Relaxed structures: Al2V2O7

Films of Al2V2O7 with (001) faces were cut to different thicknesses. Each has the bulk's composition, and bare surfaces. Indices refer to the conventional cell of the ordered crystal (C2/c). The in-plane lattice was held at the bulk's, and all atoms relaxed.

Al2V2O7 (C2/c), spin-polarized, relaxed in r2SCAN+D3(BJ)-ATM:
{"group": "C2/c", "cell": {"a": 6.435, "b": 8.001, "c": 10.065, "beta": 106.85}, "sites": [["Al", "8f", 0.0494, 0.1715, 0.9847], ["O", "4e", 0, 0.4946, 0.25], ["O", "8f", 0.0489, 0.0301, 0.1267], ["O", "8f", 0.1751, 0.2895, 0.6112], ["O", "8f", 0.2191, 0.3407, 0.0864], ["V", "8f", 0.2352, 0.4761, 0.6989]]}

The (001) surface of Al2V2O7 (C2/c), 4.8 Å film, spin-polarized, relaxed in r2SCAN:
11
Lattice="5.1477 0.0432 0 -1.1289 5.0225 0 0 0 17.5376" pbc="T T F"
O 1.155 3.919 6.8
O 3.284 2.126 7.336
Al 2.612 0.498 7.366
O 0.984 1.187 7.717
V 1.862 2.903 8.017
O 2.479 4.901 8.769
V 0.265 0.89 9.521
O 1.737 2.135 9.82
Al 2.777 0.707 10.171
O 0.216 4.705 10.202
O 4.262 1.391 10.738

The (001) surface of Al2V2O7 (C2/c), 4.8 Å film, spin-polarized, relaxed in PBEsol:
11
Lattice="5.1361 -0.0041 0 -1.1723 5.0005 0 0 0 17.5376" pbc="T T F"
O 1.087 3.851 6.809
O 3.261 2.105 7.312
Al 2.574 0.461 7.358
O 0.961 1.169 7.739
V 1.886 2.879 8.036
O 2.431 4.845 8.769
V 0.257 0.826 9.502
O 1.712 2.116 9.799
Al 2.768 0.706 10.18
O 0.152 4.664 10.226
O 4.265 1.379 10.729

The (001) surface of Al2V2O7 (C2/c), 4.8 Å film, spin-polarized, relaxed in r2SCAN+D3(BJ)-ATM:
11
Lattice="5.1322 0.0354 0 -1.1331 5.0057 0 0 0 17.5376" pbc="T T F"
O 1.151 3.904 6.795
O 3.282 2.125 7.348
Al 2.607 0.499 7.364
O 0.979 1.181 7.714
V 1.852 2.897 8.022
O 2.465 4.878 8.769
V 0.256 0.884 9.516
O 1.728 2.125 9.823
Al 2.763 0.695 10.173
O 0.2 4.674 10.189
O 4.247 1.373 10.743

The (001) surface of Al2V2O7 (C2/c), 9.7 Å film, spin-polarized, relaxed in r2SCAN:
22
Lattice="5.1477 0.0432 0 -1.1289 5.0225 0 0 0 22.3709" pbc="T T F"
O 1.966 3.186 7.059
O 4.186 1.346 7.547
Al 2.206 4.822 7.63
O 1.84 0.623 8.088
V 2.755 2.311 8.328
O 3.427 4.142 8.791
V 0.241 0.667 9.265
O 1.493 2.317 9.919
O 3.958 1.543 10.017
O 0.189 4.904 10.566
Al 2.597 1.09 11.113
Al 0.961 3.395 11.258
O 2.24 4.604 11.805
O -0.4 2.942 12.354
O 2.065 2.168 12.452
V 3.317 3.818 13.105
O 0.131 0.342 13.58
V 0.803 2.173 14.042
O 1.718 3.862 14.282
Al 0.223 4.685 14.74
O -0.628 3.138 14.824
O 1.592 1.298 15.311

The (001) surface of Al2V2O7 (C2/c), 9.7 Å film, spin-polarized, relaxed in PBEsol:
22
Lattice="5.1361 -0.0041 0 -1.1723 5.0005 0 0 0 22.3709" pbc="T T F"
O 1.911 3.14 7.078
O 4.166 1.347 7.544
Al 2.144 4.781 7.641
O 1.827 0.624 8.087
V 2.799 2.317 8.352
O 3.425 4.073 8.774
V 0.29 0.674 9.256
O 1.493 2.297 9.912
O 3.942 1.515 9.988
O 0.132 4.867 10.576
Al 2.605 1.075 11.104
Al 0.904 3.349 11.267
O 2.205 4.556 11.795
O -0.433 2.909 12.383
O 2.016 2.127 12.459
V 3.219 3.749 13.115
O 0.084 0.35 13.597
V 0.71 2.107 14.019
O 1.682 3.799 14.284
Al 0.193 4.642 14.73
O -0.657 3.077 14.827
O 1.598 1.283 15.293

The (001) surface of Al2V2O7 (C2/c), 9.7 Å film, spin-polarized, relaxed in r2SCAN+D3(BJ)-ATM:
22
Lattice="5.1322 0.0354 0 -1.1331 5.0057 0 0 0 22.3709" pbc="T T F"
O 1.957 3.166 7.057
O 4.18 1.338 7.55
Al 2.194 4.799 7.63
O 1.835 0.611 8.094
V 2.748 2.3 8.332
O 3.41 4.12 8.796
V 0.242 0.668 9.269
O 1.484 2.308 9.917
O 3.944 1.542 10.018
O 0.175 4.886 10.574
Al 2.591 1.083 11.114
Al 0.949 3.38 11.257
O 2.232 4.582 11.797
O -0.404 2.921 12.353
O 2.057 2.154 12.454
V 3.299 3.794 13.101
O 0.13 0.343 13.575
V 0.792 2.163 14.038
O 1.706 3.852 14.277
Al 0.213 4.67 14.741
O -0.64 3.125 14.821
O 1.583 1.297 15.314

The (001) surface of Al2V2O7 (C2/c), 14.5 Å film, spin-polarized, relaxed in r2SCAN:
33
Lattice="5.1477 0.0432 0 -1.1289 5.0225 0 0 0 27.2041" pbc="T T F"
O 1.654 3.393 7.068
O 3.885 1.554 7.553
Al 1.907 5.029 7.636
O 1.541 0.834 8.082
V 2.454 2.522 8.332
O 3.134 4.337 8.788
V -0.041 0.856 9.261
O 3.677 1.7 10.036
O 1.214 2.523 9.951
O 1.045 0.058 10.54
Al 2.292 1.285 11.09
Al 0.637 3.577 11.324
O 1.837 4.83 11.955
O 4.362 3.23 12.318
O 1.734 2.341 12.439
V 3.098 4.107 13.091
O -0.05 0.48 13.602
V 1.152 1.655 14.113
O 2.562 3.384 14.765
O 2.294 0.624 14.886
O 0.162 2.718 15.249
Al 1.109 4.172 15.88
Al 3.717 3.082 16.114
O -0.52 4.532 16.664
O 3.628 1.638 17.168
O 2.267 3.85 17.254
V 4.733 0.429 17.943
O 0.937 1.567 18.416
V 2.55 2.642 18.872
O 3.985 3.915 19.122
Al -0.016 2.605 19.568
O 3.818 1.469 19.651
O 1.52 3.223 20.136

The (001) surface of Al2V2O7 (C2/c), 14.5 Å film, spin-polarized, relaxed in PBEsol:
33
Lattice="5.1361 -0.0041 0 -1.1723 5.0005 0 0 0 27.2041" pbc="T T F"
O 1.628 3.359 7.083
Al 3.04 -0.001 7.643
O 3.897 1.561 7.554
O 1.553 0.849 8.083
V 2.52 2.538 8.357
O 3.154 4.286 8.776
V 0.011 0.888 9.237
O 1.22 2.526 9.946
O 3.67 1.687 10.014
O 1.038 0.066 10.553
Al 2.3 1.293 11.08
Al 0.582 3.558 11.316
O 1.8 4.806 11.962
O 4.293 3.161 12.327
O 1.697 2.332 12.447
V 3.031 4.051 13.082
O -0.05 0.473 13.602
V 1.131 1.656 14.123
O 2.502 3.346 14.757
O 2.285 0.63 14.877
O 0.115 2.683 15.242
Al 1.054 4.153 15.888
Al 3.65 2.995 16.124
O -0.578 4.507 16.651
O 3.578 1.572 17.191
O 2.204 3.767 17.258
V 4.696 0.316 17.967
O 0.93 1.482 18.428
V 2.488 2.498 18.847
O 3.913 3.823 19.121
Al -0.058 2.573 19.561
O 3.752 1.38 19.65
O 1.486 3.179 20.122

The (001) surface of Al2V2O7 (C2/c), 14.5 Å film, spin-polarized, relaxed in r2SCAN+D3(BJ)-ATM:
33
Lattice="5.1322 0.0354 0 -1.1331 5.0057 0 0 0 27.2041" pbc="T T F"
O 1.65 3.376 7.069
O 3.882 1.55 7.559
Al 1.899 5.009 7.639
O 1.539 0.826 8.092
V 2.451 2.514 8.341
O 3.12 4.319 8.798
V -0.039 0.863 9.268
O 3.663 1.704 10.037
O 1.205 2.519 9.953
O 1.035 0.063 10.555
Al 2.287 1.285 11.095
Al 0.626 3.566 11.328
O 1.831 4.816 11.953
O 4.345 3.198 12.325
O 1.729 2.338 12.442
V 3.08 4.081 13.089
O -0.043 0.472 13.602
V 1.152 1.651 14.115
O 2.542 3.362 14.763
O 2.3 0.62 14.879
O 0.152 2.7 15.251
Al 1.095 4.158 15.876
Al 3.694 3.059 16.109
O -0.533 4.521 16.649
O 3.599 1.624 17.167
O 2.246 3.832 17.251
V 4.71 0.414 17.936
O 0.93 1.558 18.406
V 2.535 2.62 18.864
O 3.972 3.892 19.112
O 3.8 1.445 19.645
Al -0.02 2.59 19.565
O 1.514 3.204 20.135
